Trigonal PbVN2 from first principles

PbVN2 was built from PbTiN2 (R-3m; itself made from ScN by substitution) by replacing Ti by V.

How was it computed?
The geometry is from PBEsol (GPAW, 850 eV cutoff) under symmetry constraints. Values from the machine-learned potential PET-MAD-S 1.6 follow a separate relaxation.

Computing times, on virtual CPUs of a shared server
Method | k-points | One run
PBEsol (GPAW) | 13×13×13 | 8.4 min on 8 CPUs
PET-MAD-S 1.6 | n/a | under 1 s on 1 CPU
One run is the wall time to compute the 4-atom cell from scratch, at fixed geometry with those k-points, plus any analysis of its bands, orbitals and charges, which differs between methods.

A machine-learned potential finds that this structure, once disturbed, distorts and gains at least 175 meV per atom. The density of states is a broadened average over interpolated bands, and can be 20% or more from the value at the Fermi level itself. The orbitals' densities at the program's own Fermi level add up to more than the PBEsol density of states. Two such values in three are over 10% too low, and some by half. The Fermi velocity is from interpolated bands, which at times puts it 10 to 20% too low.

Where are the atoms?
{"space_group": "R-3m (No. 166, hexagonal axes)", "abc_angstrom": [2.991, 2.991, 19.406], "angles": [90, 90, 120], "sites": [["N", "6c", 0, 0, 0.2802], ["V", "3a", 0, 0, 0], ["Pb", "3b", 0, 0, 0.5]]}

What does the calculation predict?
Property | PBEsol | PET-MAD-S 1.6
Formation energy (eV/atom) | −0.108 | −0.149
Volume per atom (Å³) | 12.53 | 12.88
Density of states at E_F (states/eV per atom) | 0.34 | n/a
Mean Fermi velocity (10⁵ m/s) | 4.5 | n/a

It has no band gap in PBEsol. In Quantum ESPRESSO, PBEsol gives a formation energy of −0.170 eV/atom.

What is known of its stability?
At 0 K, PET-MAD-S 1.6 finds it unstable, with imaginary vibration at the zone centre (down to 321i cm⁻¹).